Relaxed structures: Li2CaPbCl6

In Li2CaPbCl6, one Li atom in 8 (site 2 of 2) was replaced by Na, Mg or Cd. All runs used one cell of 40 atoms, in which the atoms and the lattice relaxed.

Li2CaPbCl6 (R3), relaxed in r2SCAN:
{"group": "R3", "cell": {"a": 6.798, "c": 18.085}, "sites": [["Ca", "3a", 0, 0, 0.7979], ["Cl", "9b", 0.039, 0.3404, 0.0691], ["Cl", "9b", 0.0676, 0.7245, 0.5677], ["Li", "3a", 0, 0, 0.4993], ["Li", "3a", 0, 0, 0.9993], ["Pb", "3a", 0, 0, 0.2926]]}

Li2CaPbCl6 (R3), relaxed in r2SCAN+rVV10:
{"group": "R3", "cell": {"a": 6.753, "c": 17.777}, "sites": [["Ca", "3a", 0, 0, 0.7967], ["Cl", "9b", 0.043, 0.3401, 0.07], ["Cl", "9b", 0.0715, 0.73, 0.569], ["Li", "3a", 0, 0, 0.4973], ["Li", "3a", 0, 0, 0.9987], ["Pb", "3a", 0, 0, 0.2899]]}

Na substituting for Li (site 2 of 2) in Li2CaPbCl6 (R3), 1 in 8, relaxed in r2SCAN:
{"group": "R3", "cell": {"a": 13.666, "c": 18.251}, "sites": [["Ca", "3a", 0, 0, 0.2013], ["Ca", "9b", 0.1684, 0.8311, 0.5345], ["Cl", "9b", 0.0174, 0.3472, 0.9309], ["Cl", "9b", 0.0192, 0.8504, 0.9314], ["Cl", "9b", 0.031, 0.6709, 0.4341], ["Cl", "9b", 0.0366, 0.183, 0.4287], ["Cl", "9b", 0.1413, 0.4722, 0.4342], ["Cl", "9b", 0.1532, 0.6719, 0.931], ["Cl", "9b", 0.1613, 0.0278, 0.0993], ["Cl", "9b", 0.1667, 0.1548, 0.6004], ["Li", "3a", 0, 0, 0.0007], ["Li", "9b", 0.0023, 0.5008, 0.9996], ["Li", "9b", 0.1666, 0.8321, 0.8329], ["Na", "3a", 0, 0, 0.505], ["Pb", "3a", 0, 0, 0.7077], ["Pb", "9b", 0.0021, 0.5009, 0.7055]]}

Na substituting for Li (site 2 of 2) in Li2CaPbCl6 (R3), 1 in 8, relaxed in PBEsol:
{"group": "R3", "cell": {"a": 13.539, "c": 18.044}, "sites": [["Ca", "3a", 0, 0, 0.2017], ["Ca", "9b", 0.169, 0.338, 0.5349], ["Cl", "9b", 0.0189, 0.3482, 0.93], ["Cl", "9b", 0.021, 0.8521, 0.9301], ["Cl", "9b", 0.0318, 0.6715, 0.4337], ["Cl", "9b", 0.0369, 0.1842, 0.4283], ["Cl", "9b", 0.1407, 0.4712, 0.433], ["Cl", "9b", 0.1523, 0.6723, 0.9306], ["Cl", "9b", 0.1611, 0.0288, 0.0987], ["Cl", "9b", 0.1668, 0.1551, 0.6005], ["Li", "3a", 0, 0, 0.0027], ["Li", "9b", 0.0006, 0.5004, 0.0017], ["Li", "9b", 0.1665, 0.8323, 0.8353], ["Na", "3a", 0, 0, 0.5044], ["Pb", "3a", 0, 0, 0.7072], ["Pb", "9b", 0.0027, 0.5012, 0.7053]]}

Na substituting for Li (site 2 of 2) in Li2CaPbCl6 (R3), 1 in 8, relaxed in r2SCAN+rVV10:
{"group": "R3", "cell": {"a": 13.575, "c": 17.952}, "sites": [["Ca", "3a", 0, 0, 0.2024], ["Ca", "9b", 0.1685, 0.3373, 0.5356], ["Cl", "9b", 0.0197, 0.3498, 0.9298], ["Cl", "9b", 0.0215, 0.8527, 0.93], ["Cl", "9b", 0.033, 0.6705, 0.433], ["Cl", "9b", 0.0375, 0.1813, 0.428], ["Cl", "9b", 0.1379, 0.4692, 0.4321], ["Cl", "9b", 0.151, 0.6716, 0.9304], ["Cl", "9b", 0.1622, 0.0311, 0.0978], ["Cl", "9b", 0.167, 0.1536, 0.6002], ["Li", "3a", 0, 0, 0.0017], ["Li", "9b", 0.0012, 0.5004, 0.0007], ["Li", "9b", 0.1667, 0.8324, 0.8352], ["Na", "3a", 0, 0, 0.5059], ["Pb", "3a", 0, 0, 0.7101], ["Pb", "9b", 0.0023, 0.5011, 0.7079]]}

Na substituting for Li (site 2 of 2) in Li2CaPbCl6 (R3), 1 in 8, relaxed in HSE06:
{"group": "R3", "cell": {"a": 13.728, "c": 18.488}, "sites": [["Ca", "3a", 0, 0, 0.2009], ["Ca", "9b", 0.168, 0.8305, 0.5342], ["Cl", "9b", 0.0148, 0.3454, 0.9326], ["Cl", "9b", 0.017, 0.8488, 0.9335], ["Cl", "9b", 0.0287, 0.671, 0.4356], ["Cl", "9b", 0.0366, 0.1858, 0.4292], ["Cl", "9b", 0.1449, 0.476, 0.437], ["Cl", "9b", 0.1548, 0.6721, 0.9318], ["Cl", "9b", 0.1605, 0.0246, 0.101], ["Cl", "9b", 0.167, 0.1557, 0.601], ["Li", "3a", 0, 0, 0.999], ["Li", "9b", 0.0047, 0.5018, 0.9975], ["Li", "9b", 0.1664, 0.8313, 0.8278], ["Na", "3a", 0, 0, 0.5031], ["Pb", "3a", 0, 0, 0.7057], ["Pb", "9b", 0.002, 0.5004, 0.703]]}

Mg substituting for Li (site 2 of 2) in Li2CaPbCl6 (R3), 1 in 8, spin-polarized, relaxed in r2SCAN:
{"group": "R3", "cell": {"a": 13.633, "c": 18.138}, "sites": [["Ca", "3a", 0, 0, 0.2024], ["Ca", "9b", 0.1665, 0.3354, 0.5332], ["Cl", "9b", 0, 0.8157, 0.2643], ["Cl", "9b", 0.019, 0.8469, 0.9324], ["Cl", "9b", 0.0237, 0.349, 0.9295], ["Cl", "9b", 0.0297, 0.1626, 0.4363], ["Cl", "9b", 0.0385, 0.67, 0.4299], ["Cl", "9b", 0.1253, 0.4527, 0.427], ["Cl", "9b", 0.1584, 0.0241, 0.0988], ["Cl", "9b", 0.1623, 0.1492, 0.5911], ["Li", "3a", 0, 0, 0.0005], ["Li", "9b", 0.1647, 0.3378, 0.8318], ["Li", "9b", 0.1708, 0.3462, 0.3268], ["Mg", "3a", 0, 0, 0.5182], ["Pb", "3a", 0, 0, 0.7575], ["Pb", "9b", 0.162, 0.8277, 0.0401]]}

Mg substituting for Li (site 2 of 2) in Li2CaPbCl6 (R3), 1 in 8, spin-polarized, relaxed in PBEsol:
{"group": "R3", "cell": {"a": 13.497, "c": 17.859}, "sites": [["Ca", "3a", 0, 0, 0.2018], ["Ca", "9b", 0.1665, 0.3359, 0.5343], ["Cl", "9b", 0.0225, 0.8503, 0.9297], ["Cl", "9b", 0.0244, 0.3509, 0.9295], ["Cl", "9b", 0.032, 0.1643, 0.4348], ["Cl", "9b", 0.0397, 0.6713, 0.429], ["Cl", "9b", 0.1254, 0.4534, 0.4271], ["Cl", "9b", 0.1486, 0.6681, 0.9294], ["Cl", "9b", 0.1591, 0.0265, 0.0971], ["Cl", "9b", 0.1623, 0.149, 0.5921], ["Li", "3a", 0, 0, 0.0009], ["Li", "9b", 0.1664, 0.3371, 0.8344], ["Li", "9b", 0.1711, 0.3438, 0.3297], ["Mg", "3a", 0, 0, 0.518], ["Pb", "3a", 0, 0, 0.7579], ["Pb", "9b", 0.1626, 0.8288, 0.0405]]}

Mg substituting for Li (site 2 of 2) in Li2CaPbCl6 (R3), 1 in 8, spin-polarized, relaxed in r2SCAN+rVV10:
{"group": "R3", "cell": {"a": 13.544, "c": 17.779}, "sites": [["Ca", "3a", 0, 0, 0.2036], ["Ca", "9b", 0.1667, 0.336, 0.5349], ["Cl", "9b", 0.022, 0.8491, 0.932], ["Cl", "9b", 0.0252, 0.3509, 0.9298], ["Cl", "9b", 0.0348, 0.1644, 0.4324], ["Cl", "9b", 0.0414, 0.6695, 0.4283], ["Cl", "9b", 0.1241, 0.453, 0.4267], ["Cl", "9b", 0.1473, 0.6679, 0.9296], ["Cl", "9b", 0.1598, 0.0276, 0.0975], ["Cl", "9b", 0.1653, 0.1476, 0.589], ["Li", "3a", 0, 0, 0.0007], ["Li", "9b", 0.1655, 0.3369, 0.8347], ["Li", "9b", 0.1697, 0.3429, 0.3293], ["Mg", "3a", 0, 0, 0.5163], ["Pb", "3a", 0, 0, 0.7568], ["Pb", "9b", 0.1618, 0.8279, 0.0439]]}

Cd substituting for Li (site 2 of 2) in Li2CaPbCl6 (R3), 1 in 8, spin-polarized, relaxed in r2SCAN:
{"group": "R3", "cell": {"a": 13.776, "c": 18.106}, "sites": [["Ca", "3a", 0, 0, 0.2009], ["Ca", "9b", 0.1738, 0.3482, 0.5344], ["Cd", "3a", 0, 0, 0.5184], ["Cl", "9b", 0.0208, 0.3483, 0.9284], ["Cl", "9b", 0.026, 0.6685, 0.4376], ["Cl", "9b", 0.0267, 0.8572, 0.9302], ["Cl", "9b", 0.0327, 0.176, 0.4379], ["Cl", "9b", 0.1413, 0.4674, 0.4257], ["Cl", "9b", 0.1498, 0.6749, 0.2699], ["Cl", "9b", 0.1601, 0.6723, 0.9366], ["Cl", "9b", 0.1608, 0.0286, 0.098], ["Li", "3a", 0, 0, 0.0011], ["Li", "9b", 0.0021, 0.4961, 0.4943], ["Li", "9b", 0.0065, 0.5018, 0.9982], ["Pb", "3a", 0, 0, 0.6904], ["Pb", "9b", 0.0024, 0.5022, 0.706]]}

Cd substituting for Li (site 2 of 2) in Li2CaPbCl6 (R3), 1 in 8, spin-polarized, relaxed in PBEsol:
{"group": "R3", "cell": {"a": 13.625, "c": 17.943}, "sites": [["Ca", "3a", 0, 0, 0.2009], ["Ca", "9b", 0.173, 0.3483, 0.5348], ["Cd", "3a", 0, 0, 0.516], ["Cl", "9b", 0.0214, 0.3498, 0.9282], ["Cl", "9b", 0.0275, 0.6708, 0.4367], ["Cl", "9b", 0.0279, 0.8583, 0.9289], ["Cl", "9b", 0.0338, 0.1792, 0.4354], ["Cl", "9b", 0.1425, 0.4698, 0.4264], ["Cl", "9b", 0.1512, 0.6742, 0.2701], ["Cl", "9b", 0.1587, 0.6738, 0.9346], ["Cl", "9b", 0.1612, 0.0305, 0.0972], ["Li", "3a", 0, 0, 0.0025], ["Li", "9b", 0.0016, 0.4982, 0.4979], ["Li", "9b", 0.0058, 0.5038, 0.0015], ["Pb", "3a", 0, 0, 0.6902], ["Pb", "9b", 0.0033, 0.5014, 0.7056]]}
